Relaxed structures: TaCo5Al4

Films of TaCo5Al4 were cut with (110) or (101) faces. Each has the bulk's composition, and bare surfaces. Indices refer to the conventional cell of the ordered crystal (P4/mmm). On the cubic axes of the simpler crystal in which Al and Ta aren't told apart, (110) is of the type {110} and (101) is of the type {510}. The in-plane lattice was held at the bulk's, and all atoms relaxed.

TaCo5Al4 (P4/mmm), relaxed in PBEsol (GPAW):
{"group": "P4/mmm", "cell": {"a": 2.799, "c": 15.056}, "sites": [["Al", "2g", 0, 0, 0.213], ["Al", "2g", 0, 0, 0.4046], ["Co", "1d", 0.5, 0.5, 0.5], ["Co", "2h", 0.5, 0.5, 0.1178], ["Co", "2h", 0.5, 0.5, 0.3105], ["Ta", "1a", 0, 0, 0]]}

The (110) surface of TaCo5Al4 (P4/mmm), 7.9 Å film, relaxed in r2SCAN (VASP):
40
Lattice="15.0395 0 0 0 3.9522 0 0 0 18.9265" pbc="T T F"
Ta 0 1.976 6.192
Al 3.077 1.976 6.36
Al 6.031 1.976 6.446
Al 9.008 1.976 6.446
Al 11.962 1.976 6.36
Co 1.577 0 6.558
Co 4.56 0 6.572
Co 7.52 0 6.573
Co 10.48 0 6.572
Co 13.462 0 6.558
Ta 0 0 8.385
Co 1.577 1.976 8.444
Co 13.462 1.976 8.444
Al 3.115 0 8.472
Al 6.041 0 8.476
Al 8.998 0 8.476
Al 11.925 0 8.472
Co 4.568 1.976 8.481
Co 7.52 1.976 8.488
Co 10.471 1.976 8.481
Co 4.568 0 10.446
Co 7.52 0 10.439
Co 10.471 0 10.446
Co 1.577 0 10.483
Co 13.462 0 10.483
Ta 0 1.976 10.542
Al 3.115 1.976 10.455
Al 6.041 1.976 10.451
Al 8.998 1.976 10.451
Al 11.925 1.976 10.455
Co 1.577 1.976 12.369
Co 4.56 1.976 12.355
Co 7.52 1.976 12.353
Co 10.48 1.976 12.355
Co 13.462 1.976 12.369
Al 6.031 0 12.48
Al 9.008 0 12.48
Al 3.077 0 12.567
Al 11.962 0 12.567
Ta 0 0 12.734

The (110) surface of TaCo5Al4 (P4/mmm), 7.9 Å film, relaxed in PBEsol (GPAW):
40
Lattice="15.0541 0 0 0 3.9592 0 0 0 18.9265" pbc="T T F"
Ta 0 1.98 6.219
Al 3.085 1.98 6.338
Al 11.969 1.98 6.338
Al 6.039 1.98 6.418
Al 9.015 1.98 6.418
Co 1.576 0 6.555
Co 4.557 0 6.577
Co 7.527 0 6.576
Co 10.497 0 6.577
Co 13.478 0 6.555
Ta 0 0 8.389
Co 1.556 1.98 8.429
Co 13.498 1.98 8.429
Al 3.106 0 8.476
Al 6.046 0 8.48
Al 9.009 0 8.48
Al 11.948 0 8.476
Co 4.562 1.98 8.476
Co 7.527 1.98 8.483
Co 10.492 1.98 8.476
Co 7.527 0 10.444
Al 6.046 1.98 10.446
Al 9.009 1.98 10.446
Co 1.556 0 10.497
Co 4.562 0 10.451
Co 10.492 0 10.451
Co 13.498 0 10.497
Ta 0 1.98 10.537
Al 3.106 1.98 10.45
Al 11.948 1.98 10.45
Co 4.557 1.98 12.35
Co 10.497 1.98 12.35
Co 1.576 1.98 12.372
Co 7.527 1.98 12.35
Co 13.478 1.98 12.372
Al 6.039 0 12.509
Al 9.015 0 12.509
Al 3.085 0 12.588
Al 11.969 0 12.588
Ta 0 0 12.707

The (101) surface of TaCo5Al4 (P4/mmm), 8.2 Å film, spin-polarized, relaxed in r2SCAN (VASP):
30
Lattice="15.2969 0 0 0 2.7946 0 0 0 20.7162" pbc="T T F"
Al 8.705 0 6.513
Co 1.633 1.397 6.552
Al 11.772 0 7.024
Co 4.398 1.397 6.99
Ta 15.063 0 7.349
Co 6.999 1.397 7.507
Co 10.039 1.397 7.957
Al 2.679 0 8.264
Co 13.087 1.397 8.522
Al 5.415 0 8.78
Al 8.271 0 9.148
Co 0.847 1.397 9.271
Al 11.228 0 9.695
Co 3.768 1.397 9.969
Ta 14.273 0 10.358
Co 6.624 1.397 10.358
Co 9.481 1.397 10.747
Al 2.021 0 11.021
Co 12.402 1.397 11.446
Al 4.978 0 11.569
Al 7.834 0 11.936
Co 0.161 1.397 12.194
Al 10.569 0 12.452
Co 3.209 1.397 12.759
Co 6.249 1.397 13.209
Ta 13.482 0 13.367
Al 1.476 0 13.693
Co 8.851 1.397 13.727
Al 4.543 0 14.204
Co 11.616 1.397 14.164

The (101) surface of TaCo5Al4 (P4/mmm), 8.2 Å film, spin-polarized, relaxed in PBEsol (GPAW):
30
Lattice="15.3122 0 0 0 2.7996 0 0 0 20.7162" pbc="T T F"
Al 8.603 0 6.464
Co 1.414 1.4 6.711
Al 11.709 0 7.016
Co 4.423 1.4 7.08
Co 7.031 1.4 7.54
Ta 15.013 0 7.66
Co 9.955 1.4 7.913
Al 2.719 0 8.214
Co 12.892 1.4 8.546
Al 5.442 0 8.75
Al 8.251 0 9.144
Co 1.014 1.4 9.408
Al 11.122 0 9.651
Co 3.812 1.4 9.97
Ta 14.287 0 10.358
Co 6.631 1.4 10.358
Co 9.45 1.4 10.746
Al 2.14 0 11.065
Co 12.248 1.4 11.308
Al 5.011 0 11.572
Al 7.819 0 11.966
Co 0.37 1.4 12.171
Al 10.543 0 12.502
Co 3.307 1.4 12.804
Ta 13.561 0 13.057
Co 6.231 1.4 13.177
Co 8.839 1.4 13.636
Al 1.553 0 13.7
Co 11.847 1.4 14.006
Al 4.658 0 14.252
